Relaxed structures: Si3N4

In Si3N4, one N atom in 16 was replaced by C or O. All runs used one cell of 28 atoms, in which the atoms and the lattice relaxed.

C substituting for N in Si3N4 (I-43d), 1 in 16, spin-polarized, relaxed in PBEsol (GPAW):
{"group": "R3", "cell": {"a": 9.239, "c": 11.138}, "sites": [["C", "3a", 0, 0, 0.7781], ["N", "3a", 0, 0, 0.0244], ["N", "3a", 0, 0, 0.2825], ["N", "3a", 0, 0, 0.537], ["N", "9b", 0.1427, 0.3486, 0.3225], ["N", "9b", 0.145, 0.7946, 0.5738], ["N", "9b", 0.1457, 0.7912, 0.0731], ["N", "9b", 0.1478, 0.359, 0.8226], ["Si", "9b", 0.1602, 0.4525, 0.458], ["Si", "9b", 0.1654, 0.7072, 0.7073], ["Si", "9b", 0.1665, 0.7096, 0.2103], ["Si", "9b", 0.1692, 0.4599, 0.9584]]}

O substituting for N in Si3N4 (I-43d), 1 in 16, spin-polarized, relaxed in PBEsol (GPAW):
{"group": "R3", "cell": {"a": 9.188, "c": 11.22}, "sites": [["N", "3a", 0, 0, 0.0284], ["N", "3a", 0, 0, 0.2828], ["N", "3a", 0, 0, 0.5346], ["N", "9b", 0.1456, 0.3537, 0.3218], ["N", "9b", 0.1459, 0.7919, 0.0729], ["N", "9b", 0.1463, 0.7916, 0.5728], ["N", "9b", 0.1464, 0.3545, 0.8231], ["O", "3a", 0, 0, 0.7831], ["Si", "9b", 0.1598, 0.4503, 0.4578], ["Si", "9b", 0.1662, 0.7076, 0.7084], ["Si", "9b", 0.1665, 0.7079, 0.2081], ["Si", "9b", 0.1678, 0.4594, 0.9586]]}
